Relaxed structures: ScHf2B6

In ScHf2B6, every Sc atom was replaced by Ti, Y or Zr. Each began in the structure of ScHf2B6, and the atoms and the lattice relaxed within its symmetry.

ScHf2B6 (P6/mmm), relaxed in PBEsol (VASP):
{"group": "P6/mmm", "cell": {"a": 5.416, "c": 3.452}, "sites": [["B", "6k", 0, 0.3331, 0.5], ["Hf", "2c", "1/3", "2/3", 0], ["Sc", "1a", 0, 0, 0]]}

ScHf2B6 (P6/mmm), relaxed in LDA (Quantum ESPRESSO):
{"group": "P6/mmm", "cell": {"a": 5.378, "c": 3.43}, "sites": [["B", "6k", 0, 0.3329, 0.5], ["Hf", "2c", "1/3", "2/3", 0], ["Sc", "1a", 0, 0, 0]]}

ScHf2B6 (P6/mmm), relaxed in mBEEF (VASP):
{"group": "P6/mmm", "cell": {"a": 5.403, "c": 3.483}, "sites": [["B", "6k", 0, 0.3338, 0.5], ["Hf", "2c", "1/3", "2/3", 0], ["Sc", "1a", 0, 0, 0]]}

TiHf2B6 (P6/mmm), relaxed in PBEsol (VASP):
{"group": "P6/mmm", "cell": {"a": 5.356, "c": 3.378}, "sites": [["B", "6k", 0, 0.3296, 0.5], ["Hf", "2c", "1/3", "2/3", 0], ["Ti", "1a", 0, 0, 0]]}

TiHf2B6 (P6/mmm), relaxed in LDA (Quantum ESPRESSO):
{"group": "P6/mmm", "cell": {"a": 5.32, "c": 3.358}, "sites": [["B", "6k", 0, 0.3294, 0.5], ["Hf", "2c", "1/3", "2/3", 0], ["Ti", "1a", 0, 0, 0]]}

TiHf2B6 (P6/mmm), relaxed in mBEEF (VASP):
{"group": "P6/mmm", "cell": {"a": 5.333, "c": 3.404}, "sites": [["B", "6k", 0, 0.3303, 0.5], ["Hf", "2c", "1/3", "2/3", 0], ["Ti", "1a", 0, 0, 0]]}

YHf2B6 (P6/mmm), relaxed in PBEsol (VASP):
{"group": "P6/mmm", "cell": {"a": 5.504, "c": 3.552}, "sites": [["B", "6k", 0, 0.3381, 0.5], ["Hf", "2c", "1/3", "2/3", 0], ["Y", "1a", 0, 0, 0]]}

YHf2B6 (P6/mmm), relaxed in LDA (Quantum ESPRESSO):
{"group": "P6/mmm", "cell": {"a": 5.467, "c": 3.534}, "sites": [["B", "6k", 0, 0.3381, 0.5], ["Hf", "2c", "1/3", "2/3", 0], ["Y", "1a", 0, 0, 0]]}

YHf2B6 (P6/mmm), relaxed in mBEEF (VASP):
{"group": "P6/mmm", "cell": {"a": 5.49, "c": 3.582}, "sites": [["B", "6k", 0, 0.3385, 0.5], ["Hf", "2c", "1/3", "2/3", 0], ["Y", "1a", 0, 0, 0]]}

ZrHf2B6 (P6/mmm), relaxed in PBEsol (VASP):
{"group": "P6/mmm", "cell": {"a": 5.433, "c": 3.468}, "sites": [["B", "6k", 0, 0.3345, 0.5], ["Hf", "2c", "1/3", "2/3", 0], ["Zr", "1a", 0, 0, 0]]}

ZrHf2B6 (P6/mmm), relaxed in LDA (Quantum ESPRESSO):
{"group": "P6/mmm", "cell": {"a": 5.397, "c": 3.45}, "sites": [["B", "6k", 0, 0.3344, 0.5], ["Hf", "2c", "1/3", "2/3", 0], ["Zr", "1a", 0, 0, 0]]}

ZrHf2B6 (P6/mmm), relaxed in mBEEF (VASP):
{"group": "P6/mmm", "cell": {"a": 5.409, "c": 3.495}, "sites": [["B", "6k", 0, 0.3347, 0.5], ["Hf", "2c", "1/3", "2/3", 0], ["Zr", "1a", 0, 0, 0]]}

YHf2B6 (P6/mmm), held on the lattice of ScHf2B6, relaxed in r2SCAN (VASP):
{"group": "P6/mmm", "cell": {"a": 5.435, "c": 3.486}, "sites": [["B", "6k", 0, 0.3383, 0.5], ["Hf", "2c", "1/3", "2/3", 0], ["Y", "1a", 0, 0, 0]]}

YHf2B6 (P6/mmm), held on the lattice of ScHf2B6, relaxed in PBEsol (VASP):
{"group": "P6/mmm", "cell": {"a": 5.416, "c": 3.452}, "sites": [["B", "6k", 0, 0.3379, 0.5], ["Hf", "2c", "1/3", "2/3", 0], ["Y", "1a", 0, 0, 0]]}

YHf2B6 (P6/mmm), held on the lattice of ScHf2B6, relaxed in LDA (Quantum ESPRESSO):
{"group": "P6/mmm", "cell": {"a": 5.378, "c": 3.43}, "sites": [["B", "6k", 0, 0.338, 0.5], ["Hf", "2c", "1/3", "2/3", 0], ["Y", "1a", 0, 0, 0]]}

YHf2B6 (P6/mmm), held on the lattice of ScHf2B6, relaxed in mBEEF (VASP):
{"group": "P6/mmm", "cell": {"a": 5.403, "c": 3.483}, "sites": [["B", "6k", 0, 0.3382, 0.5], ["Hf", "2c", "1/3", "2/3", 0], ["Y", "1a", 0, 0, 0]]}
